Computed properties of Ir3Ni5Ge2Si6 (Pm)

The starting structure is that of NiSi (Pnma), with 3/8 of the Ni replaced by Ir and 1/4 of the Si replaced by Ge in one ordered arrangement.

The geometry is from PBE (VASP, 500 eV cutoff) under symmetry constraints. Values from the machine-learned potential PET-OMat-S follow a separate relaxation.

Computing times, on virtual CPUs of a shared server
Method | k-points | One run
PBE (VASP) | 7×10×3 | 3.6 min on 8 CPUs
PET-OMat-S | n/a | under 1 s on 1 CPU
One run is the wall time to compute the 16-atom cell from scratch, at fixed geometry with those k-points, plus any analysis of its bands, orbitals and charges, which differs between methods.

The density of states is a broadened average over interpolated bands, and can be 20% or more from the value at the Fermi level itself. The properties listed below are for a state with no moment on Ni.

The crystal is monoclinic (Pm). Its primitive cell in POSCAR format:
Ir3Ni5Ge2Si6
1.0
5.2903 0 0
0 3.4813 0
-0.0385 0 11.8227
Si Ni Ge Ir
6 5 2 3
Direct
0.1961 0 0.2091
0.3111 0.5 0.4675
0.8154 0.5 0.7818
0.1823 0 0.701
0.3186 0.5 0.9508
0.6813 0 0.5499
0.4981 0.5 0.1503
0.0026 0 0.4166
0.5039 0 0.8382
0.4892 0.5 0.6549
0.9894 0.5 0.5958
0.8229 0.5 0.2975
0.6757 0 0.0375
0.4948 0 0.3562
0.0118 0.5 0.1014
0.0069 0 0.8916

Formation energy (eV/atom): PBE gives −0.500, PET-OMat-S gives −0.482
Volume per atom (Å³): PBE gives 13.61, PET-OMat-S gives 13.57
Bulk modulus (GPa): PET-OMat-S gives 168
Density of states within 0.4 eV of E_F (states/eV per atom): PBE gives 0.30

It has no band gap in PBE, and the states at the Fermi level are mainly Ni d and Ir d.

At 0 K, PET-OMat-S finds it unstable, with imaginary vibration in a supercell of 64 atoms (down to 39i cm⁻¹).